Crystal record: InB3O6 (C2)

This crystal was modelled from BiB3O6 (C2) by replacing Bi by In.

How was it computed?
The geometry is from PBE (our DFT code, 420 eV cutoff) under symmetry constraints. Single-point runs followed with the hybrid HSE06 (our DFT code).

Computing times, on virtual CPUs of a shared Intel Xeon (Granite Rapids) server
Method | k-points | One run
PBE (our DFT code) | 6×6×4 | 51 s on 1 CPU
LAK (VASP) | 6×6×4 | not given
HSE06 (our DFT code) | 3×3×2 | 62 s on 1 CPU
One run is the wall time to compute the 10-atom cell from scratch, at fixed geometry with those k-points, plus any analysis of its bands, orbitals and charges, which differs between methods.

The cell's proportions changed by 29% as it relaxed. The HSE06 k-mesh misses a band edge, which was reached by a step of 0.09 eV along the PBE bands.

Where are the atoms?
The crystal is monoclinic (C2). Its primitive cell in JSON:
{"lattice_angstrom": [[0.4803, -3.0475, 3.0668], [0.4803, 3.0475, 3.0668], [-6.5327, 0.0, 0.8087]], "species": ["B", "B", "B", "O", "O", "O", "O", "O", "O", "In"], "fractional": [[0.2294, 0.7706, 0.5], [0.1527, 0.2853, 0.7059], [0.7147, 0.8473, 0.2941], [0.1758, 0.4527, 0.5389], [0.5473, 0.8242, 0.4611], [0.1394, 0.371, 0.909], [0.629, 0.8606, 0.091], [0.0375, 0.8613, 0.3177], [0.1387, 0.9625, 0.6823], [0.1505, 0.8495, 0.0]]}

What does the calculation predict?
Property | Method and value
Band gap (eV) | PBE gives 3.24, HSE06 gives 4.97
Formation energy (eV/atom) | PBE gives −2.188
Volume per atom (Å³) | PBE gives 12.45
Bulk modulus (GPa) | PBE gives 90

In PBE the gap is indirect; the valence edge is mainly O p. Local-orbital WC in the program SIESTA has no result, as its relaxation didn't settle in 14 steps.

What is known of its stability?
At 0 K, PBE finds no imaginary vibration at the zone centre.